Relaxed structures: TaNO

In TaNO, one O atom in 8 was replaced by F, Cl or As. All runs used one cell of 24 atoms, in which the atoms and the lattice relaxed.

F substituting for O in TaNO (P21/c), 1 in 8, relaxed in PBE:
24
Lattice="4.3737 -0.0194 -4.9193 0.8759 5.098 4.967 0.8595 -5.0427 4.9129" pbc="T T T"
Ta 3.518 -0.215 -3.454
N 4.76 -1.299 -2.183
O 4.343 0.878 -0.305
O 3.473 -1.671 0.319
O 0.859 -0.857 0.29
O 3.47 3.422 0.348
Ta 1.752 -2.31 1.441
Ta 4.341 -0.205 1.44
Ta 1.802 2.834 1.549
N 3.091 1.25 2.181
N 0.5 1.34 2.178
N 3.102 -3.816 2.25
N 5.623 -1.251 2.769
N 3.003 -1.239 2.769
N 3.033 3.847 2.825
Ta 4.406 -2.706 3.454
Ta 1.744 0.226 3.484
Ta 4.358 2.321 3.497
O 2.633 1.668 4.638
F 2.613 -3.378 4.658
O 5.291 0.926 4.653
O 1.722 -0.868 5.249
N 1.337 1.339 7.1
Ta 2.531 0.194 8.377

Cl substituting for O in TaNO (P21/c), 1 in 8, relaxed in PBE:
24
Lattice="4.3943 -0.0237 -4.9938 0.9597 5.224 5.1163 0.8105 -5.0238 4.9359" pbc="T T T"
Ta 3.524 -0.267 -3.523
N 4.801 -1.287 -2.226
O 4.404 0.963 -0.293
O 3.498 -1.625 0.31
O 0.795 -0.921 0.262
O 3.533 3.549 0.482
Ta 1.738 -2.295 1.41
Ta 4.361 -0.126 1.441
Ta 1.915 2.964 1.744
N 3.111 -3.8 2.166
N 3.181 1.336 2.319
N 0.574 1.377 2.262
N 3.001 -1.173 2.732
N 5.607 -1.158 2.816
N 3.149 3.974 3.001
Ta 4.442 -2.681 3.395
Ta 1.804 0.285 3.577
Ta 4.45 2.442 3.625
Cl 2.487 -3.285 4.69
O 5.293 1.003 4.734
O 2.69 1.798 4.733
O 1.747 -0.706 5.384
N 1.37 1.482 7.222
Ta 2.497 0.269 8.439

As substituting for O in TaNO (P21/c), 1 in 8, relaxed in PBE:
24
Lattice="4.3248 -0.0981 -4.9075 0.9047 5.2669 5.0691 0.9453 -5.1125 4.9042" pbc="T T T"
Ta 3.485 -0.31 -3.5
N 4.778 -1.311 -2.241
O 4.34 0.8 -0.262
O 0.955 -0.802 0.246
O 3.587 -1.716 0.453
O 3.554 3.309 0.482
Ta 1.773 -2.373 1.414
Ta 4.492 -0.203 1.535
Ta 1.954 2.766 1.726
N 3.209 -3.945 2.21
N 0.545 1.342 2.18
N 3.152 1.159 2.326
N 5.671 -1.37 2.791
N 3.148 3.929 2.934
N 2.898 -1.503 3.104
Ta 4.532 -2.861 3.506
Ta 1.786 0.25 3.577
Ta 4.495 2.43 3.67
As 1.92 -2.757 4.361
O 5.182 0.745 4.684
O 2.687 1.903 4.687
O 1.921 -0.473 5.439
N 1.369 1.473 7.104
Ta 2.666 0.194 8.365
